Relaxed structures: NbRuRhAl

In NbRuRhAl, every Ru atom was replaced by Cu, Mo or W. Each began in the structure of NbRuRhAl, and the atoms and the lattice relaxed within its symmetry.

NbCuRhAl (P4mm), relaxed in PBEsol:
{"group": "P4mm", "cell": {"a": 2.872, "c": 6.776}, "sites": [["Al", "1a", 0, 0, 0], ["Cu", "1b", 0.5, 0.5, 0.777], ["Nb", "1a", 0, 0, 0.4999], ["Rh", "1b", 0.5, 0.5, 0.2231]]}

NbMoRhAl (P4mm), relaxed in PBEsol:
{"group": "P4mm", "cell": {"a": 3.164, "c": 6.058}, "sites": [["Al", "1a", 0, 0, 0.0029], ["Mo", "1b", 0.5, 0.5, 0.7515], ["Nb", "1a", 0, 0, 0.5087], ["Rh", "1b", 0.5, 0.5, 0.2369]]}

NbWRhAl (P4mm), relaxed in PBEsol:
{"group": "P4mm", "cell": {"a": 3.18, "c": 6.045}, "sites": [["Al", "1a", 0, 0, 0.0039], ["Nb", "1a", 0, 0, 0.5072], ["Rh", "1b", 0.5, 0.5, 0.2362], ["W", "1b", 0.5, 0.5, 0.7528]]}
